Relaxed structures: Pb2ZrTiO6

In Pb2ZrTiO6, every Ti atom was replaced by Sn or Hf. Each began in the structure of Pb2ZrTiO6, and the atoms and the lattice relaxed within its symmetry.

Pb2ZrTiO6 (Cm), relaxed in vdW-DF2 (SIESTA):
{"group": "Cm", "cell": {"a": 6.156, "b": 5.971, "c": 8.162, "beta": 90.01}, "sites": [["O", "2a", 0.0386, 0.5, 0.4904], ["O", "2a", 0.0386, 0.5, 0.0153], ["O", "4b", 0.2764, 0.26, 0.7528], ["O", "4b", 0.2843, 0.2453, 0.2528], ["Pb", "2a", 0.4473, 0.5, 0.4938], ["Pb", "2a", 0.4473, 0.5, 0.0123], ["Ti", "2a", 0.4682, 0, 0.2529], ["Zr", "2a", 0.4963, 0, 0.7529]]}

Pb2ZrSnO6 (Cm), unstable to distortion according to a learned potential, relaxed in vdW-DF2 (SIESTA):
{"group": "Cm", "cell": {"a": 6.093, "b": 6.05, "c": 8.561, "beta": 90.96}, "sites": [["O", "2a", 0.0234, 0.5, 0.4954], ["O", "2a", 0.033, 0.5, 0.9942], ["O", "4b", 0.2708, 0.2587, 0.2344], ["O", "4b", 0.2711, 0.2619, 0.7258], ["Pb", "2a", 0.4544, 0.5, 0.0263], ["Pb", "2a", 0.4674, 0.5, 0.5286], ["Sn", "2a", 0.4997, 0, 0.7512], ["Zr", "2a", 0.496, 0, 0.255]]}

Pb2ZrHfO6 (Cm), relaxed in vdW-DF2 (SIESTA):
{"group": "Cm", "cell": {"a": 6.071, "b": 6.006, "c": 8.546, "beta": 90.88}, "sites": [["Hf", "2a", 0.4976, 0, 0.7509], ["O", "2a", 0.03, 0.5, 0.4953], ["O", "2a", 0.0305, 0.5, 0.9912], ["O", "4b", 0.2715, 0.2577, 0.7351], ["O", "4b", 0.2724, 0.2591, 0.2344], ["Pb", "2a", 0.4561, 0.5, 0.0202], ["Pb", "2a", 0.4579, 0.5, 0.523], ["Zr", "2a", 0.4978, 0, 0.2516]]}

Pb2ZrHfO6 (Cm), held on the lattice of Pb2ZrTiO6, relaxed in PBE (VASP):
{"group": "Cm", "cell": {"a": 6.057, "b": 5.851, "c": 8.012, "beta": 90.14}, "sites": [["Hf", "2a", 0.4911, 0, 0.7474], ["O", "2a", 0.0461, 0.5, 0.9951], ["O", "2a", 0.0464, 0.5, 0.4978], ["O", "4b", 0.2745, 0.2613, 0.7431], ["O", "4b", 0.2758, 0.2639, 0.2429], ["Pb", "2a", 0.442, 0.5, 0.0047], ["Pb", "2a", 0.4424, 0.5, 0.5065], ["Zr", "2a", 0.4891, 0, 0.2476]]}
